CaCd2F6 (I4/mmm)

CaCd2F6 was derived from PbCd2F6 (I4/mmm; itself made from CdF2 by substitution) by replacing Pb by Ca.

Structure relaxed by PBE in the program VASP. Also run on that structure: the hybrid HSE06@PBE (GPAW) and rSCAN (GPAW). Relaxed separately: the machine-learned potential PET-MAD-S 1.6.

Computing times, on virtual CPUs of a shared server
Method | k-points | One run
PBE (VASP) | 6×6×6 | not given
rSCAN (GPAW) | 6×6×6 | 32 min on 2 CPUs
HSE06@PBE (GPAW) | 3×3×3 | 9 min on 2 CPUs
PET-MAD-S 1.6 | n/a | under 1 s on 1 CPU
One run is the wall time to compute the 9-atom cell from scratch, at fixed geometry with those k-points, plus any analysis of its bands, orbitals and charges, which differs between methods.

The HSE06@PBE k-mesh misses a band edge, which was reached by a step of 0.20 eV along the PBE bands.

The crystal is tetragonal (I4/mmm). Its primitive cell in extended XYZ format, in Å:
9
Lattice="0 -3.8901 0 -3.8901 0 0 1.945 -1.945 -8.2499" pbc="T T T"
F 0 -1.945 -6.876
F -1.945 -3.89 -1.374
F 0 -1.945 -1.374
F 0 -1.945 -4.125
F -1.945 -3.89 -4.125
F -1.945 -3.89 -6.876
Cd 0 -3.89 -5.495
Cd -1.945 -1.945 -2.755
Ca 0 0 0

Ca has 8 F at 2.38 Å; Cd has 8 F at 2.38 to 2.39 Å.

Property | Method and value
Band gap (eV) | PBE gives 3.54, HSE06@PBE gives 5.59, rSCAN gives 4.19
Formation energy (eV/atom) | PBE gives −2.763, PET-MAD-S 1.6 gives −3.105
Volume per atom (Å³) | PBE gives 13.87, PET-MAD-S 1.6 gives 13.13
Bulk modulus (GPa) | PET-MAD-S 1.6 gives 102
Harmonic-mean electron mass (m_e) | PBE gives 0.477
Harmonic-mean hole mass (m_e) | PBE gives 2.57

In PBE the gap is indirect; the valence edge is mainly F p; the conduction edge is mainly Cd s and F s.

At 0 K, PET-MAD-S 1.6 finds no imaginary vibration in a supercell of 36 atoms.